IrAg2Ni (I4/mmm)

This crystal was modelled from IrCo2Ni (I4/mmm) by replacing Co by Ag.

Structure relaxed by r2SCAN in the program VASP. Also run on that structure: OFR2 (VASP). Relaxed separately: PBEsol (VASP) and the machine-learned potential PET-OMat-S.

Computing times, on virtual CPUs of a shared AMD EPYC server
Method | k-points | One run
r2SCAN (VASP) | 15×15×15 | not given
r2SCAN (GPAW) | 15×15×15 | 23 min on 8 CPUs
PBEsol (VASP) | 15×15×15 | not given
OFR2 (VASP) | 15×15×15 | not given
PET-OMat-S | n/a | under 1 s on 1 CPU
PBEsol+DMFT (w2dynamics) | 16×16×16 | not given
One run is the wall time to compute the 4-atom cell from scratch, at fixed geometry with those k-points, plus any analysis of its bands, orbitals and charges, which differs between methods. DMFT's k-points and times are for primitive cells, which can have fewer atoms, and one run covers its bands and all the iterations of its loop.

r2SCAN tends to overstate a metal's moments. The Fermi velocity is from interpolated bands, which at times puts it 10 to 20% too low. OFR2 is an orbital-free form of r2SCAN, made for metals, which takes the density's Laplacian in place of the kinetic energy density. The density of states is a broadened average over interpolated bands, and can be 20% or more from the value at the Fermi level itself. Bulk IrAg2Ni was computed with parallel spins. At its relaxed geometry under PBEsol, one antiparallel start ends within 15 meV per magnetic atom, so the true order is left open. That test may not hold for r2SCAN, which finds much larger moments. A review of the runs doubts the density of states from r2SCAN (VASP) and OFR2 (VASP), as the average over energy may be far from the value at the Fermi level itself, and can even change the other way.

Property | r2SCAN | PBEsol | PET-OMat-S | OFR2
Formation energy (eV/atom) | 0.482 | 0.468 | 0.451 | n/a
Spin moment per atom (μB) | 0.39 | 0.24 | n/a | 0.26
Volume per atom (Å³) | 14.91 | 14.42 | 15.15 | n/a
Bulk modulus (GPa) | n/a | n/a | 153 | n/a
Density of states at E_F (states/eV per atom) | 1.35 | 1.54 | n/a | 1.53
Mean Fermi velocity (10⁵ m/s) | 2.3 | 2.1 | n/a | 2.1

It has no band gap in r2SCAN, and the states at the Fermi level are mainly Ni d and Ir d. Dynamical mean-field theory (PBEsol+DMFT in w2dynamics; U = 8.5 eV and J = 0.93 eV on Ni d) describes the paramagnet at 600 K. Such results depend on U and J. The paramagnet is a Fermi liquid. It has a mass enhancement of 1.7 and no large unscreened d moment.

At 0 K, PET-OMat-S finds a vibration that is very soft or unstable. In r2SCAN it is unstable against its elements.

The crystal is tetragonal (I4/mmm). Its primitive cell in extended XYZ format, in Å:
4
Lattice="-1.8885 1.8885 4.1804 1.8885 -1.8885 4.1804 1.8885 1.8885 -4.1804" pbc="T T T"
Ag 0 1.889 2.09
Ag 1.889 0 2.09
Ni 0 0 0
Ir 0 0 4.18